Crystal record: Ba2In2Bi2P (C2/m)

The starting structure is a calculated one from the Alexandria database (agm004556610).

Our DFT code relaxed the cell in r2SCAN, with our DFT code's soft PAW datasets, plane waves to 500 eV, Gaussian smearing of 0.1 eV. A copy was also relaxed with PBEsol (our DFT code) and the machine-learned potential PET-OMAD-S.

Computing times, on virtual CPUs of a shared Intel Xeon server
Method | k-points | One run
r2SCAN (our DFT code) | 10×10×5 | 3.7 min on 2 CPUs
r2SCAN (VASP) | 10×10×5 | not given
PBEsol (our DFT code) | 10×10×5 | 2.4 min on 2 CPUs
r2SCAN+D3(BJ) (our DFT code) | 10×10×5 | 3.2 min on 1 CPU
HSE06 (our DFT code) | 10×10×5 | 1.7 min on 16 CPUs
HISS (our DFT code) | 10×10×5 | 2 min on 16 CPUs
PET-OMAD-S | n/a | under 1 s on 1 CPU
One run is the wall time to compute the 7-atom cell from scratch, at fixed geometry with those k-points, plus any analysis of its bands, orbitals and charges, which differs between methods.

The formation energy's elemental references include orthorhombic P. The density of states is a broadened average over interpolated bands, and can be 20% or more from the value at the Fermi level itself.

Property | r2SCAN | PBEsol | PET-OMAD-S
Formation energy (eV/atom) | −0.727 | −0.615 | −0.601
Volume per atom (Å³) | 33.43 | 32.02 | 32.14
Bulk modulus (GPa) | n/a | 34 | 32
Density of states at E_F (states/eV per atom) | 0.26 | 0.28 | n/a
Shear modulus (GPa) | n/a | 17 | 15
Debye temperature from elasticity (K) | n/a | 161 | 154
Highest phonon at Γ (cm⁻¹) | n/a | 291 | 284

It has no band gap in r2SCAN, and the states at the Fermi level are mainly Bi p and In p. It has none in HSE06 or HISS either.

At 0 K, PBEsol finds no imaginary vibration at the zone centre.

data_Ba2In2Bi2P
_symmetry_space_group_name_H-M 'C2/m'
_symmetry_Int_Tables_number 12
_cell_length_a 13.153
_cell_length_b 4.387
_cell_length_c 8.657
_cell_angle_alpha 90
_cell_angle_beta 110.44
_cell_angle_gamma 90
loop_
_atom_site_label
_atom_site_fract_x
_atom_site_fract_y
_atom_site_fract_z
P1 0 0 0
In1 0.2113 0 0.1002
Ba1 0.5033 0 0.2635
Bi1 0.2116 0 0.6164